Relaxed structures: Sb2Te5

In Sb2Te5, a fraction x of the Sb atoms was replaced by Bi. Every composition used one cell of 7 atoms with 2 of these sites, and the atoms and the lattice relaxed.

Sb2Te5 (C2/m), relaxed in vdW-DF3-opt1 (Quantum ESPRESSO):
{"group": "C2/m", "cell": {"a": 14.641, "b": 4.198, "c": 8.791, "beta": 116.18}, "sites": [["Sb", "4i", 0.119, 0.5, 0.3384], ["Te", "2a", 0, 0, 0], ["Te", "4i", 0.1066, 0.5, 0.88], ["Te", "4i", 0.1386, 0, 0.5779]]}

Sb2Te5 (C2/m), relaxed in LDA (CP2K):
{"group": "C2/m", "cell": {"a": 14.474, "b": 4.189, "c": 8.704, "beta": 113.78}, "sites": [["Sb", "4i", 0.1223, 0.5, 0.3326], ["Te", "2a", 0, 0, 0], ["Te", "4i", 0.1005, 0.5, 0.8645], ["Te", "4i", 0.1359, 0, 0.5671]]}

BiSbTe5 (Cm), relaxed in rev-vdW-DF2 (VASP):
{"group": "Cm", "cell": {"a": 14.801, "b": 4.266, "c": 8.871, "beta": 116.77}, "sites": [["Bi", "2a", 0.3783, 0, 0.6607], ["Sb", "2a", 0.1169, 0.5, 0.3399], ["Te", "2a", 0.0061, 0, 0.0046], ["Te", "2a", 0.1117, 0.5, 0.8906], ["Te", "2a", 0.1368, 0, 0.579], ["Te", "2a", 0.3559, 0.5, 0.412], ["Te", "2a", 0.3942, 0, 0.1132]]}

BiSbTe5 (Cm), relaxed in vdW-DF3-opt1 (Quantum ESPRESSO):
{"group": "Cm", "cell": {"a": 14.615, "b": 4.25, "c": 8.771, "beta": 116.12}, "sites": [["Bi", "2a", 0.3777, 0, 0.662], ["Sb", "2a", 0.1179, 0.5, 0.3394], ["Te", "2a", 0.006, 0, 0.0042], ["Te", "2a", 0.1125, 0.5, 0.8881], ["Te", "2a", 0.1357, 0, 0.5788], ["Te", "2a", 0.3568, 0.5, 0.4127], ["Te", "2a", 0.3934, 0, 0.1147]]}

BiSbTe5 (Cm), relaxed in LDA (CP2K):
{"group": "Cm", "cell": {"a": 14.432, "b": 4.232, "c": 8.694, "beta": 114.79}, "sites": [["Bi", "2a", 0.3761, 0, 0.6647], ["Sb", "2a", 0.1195, 0.5, 0.3362], ["Te", "2a", 0.006, 0, 0.0044], ["Te", "2a", 0.1102, 0.5, 0.8803], ["Te", "2a", 0.1338, 0, 0.5725], ["Te", "2a", 0.3591, 0.5, 0.4192], ["Te", "2a", 0.3955, 0, 0.1227]]}

Bi2Te5 (C2/m), relaxed in rVV10 (our DFT code):
{"group": "C2/m", "cell": {"a": 14.915, "b": 4.378, "c": 9.039, "beta": 116.72}, "sites": [["Bi", "4i", 0.1184, 0.5, 0.343], ["Te", "2a", 0, 0, 0], ["Te", "4i", 0.1122, 0.5, 0.8972], ["Te", "4i", 0.1428, 0, 0.5891]]}

Bi2Te5 (C2/m), relaxed in rev-vdW-DF2 (VASP):
{"group": "C2/m", "cell": {"a": 14.752, "b": 4.321, "c": 8.867, "beta": 116.29}, "sites": [["Bi", "4i", 0.1203, 0.5, 0.3386], ["Te", "2a", 0, 0, 0], ["Te", "4i", 0.1112, 0.5, 0.8949], ["Te", "4i", 0.141, 0, 0.5865]]}

Bi2Te5 (C2/m), relaxed in r2SCAN+D3(BJ) (our DFT code):
{"group": "C2/m", "cell": {"a": 15.204, "b": 4.256, "c": 9.115, "beta": 117.05}, "sites": [["Bi", "4i", 0.1203, 0.5, 0.3408], ["Te", "2a", 0, 0, 0], ["Te", "4i", 0.1007, 0.5, 0.887], ["Te", "4i", 0.1417, 0, 0.5784]]}

Bi2Te5 (C2/m), relaxed in LDA (CP2K):
{"group": "C2/m", "cell": {"a": 14.424, "b": 4.277, "c": 8.705, "beta": 114.69}, "sites": [["Bi", "4i", 0.1221, 0.5, 0.3364], ["Te", "2a", 0, 0, 0], ["Te", "4i", 0.1099, 0.5, 0.8854], ["Te", "4i", 0.1379, 0, 0.5812]]}
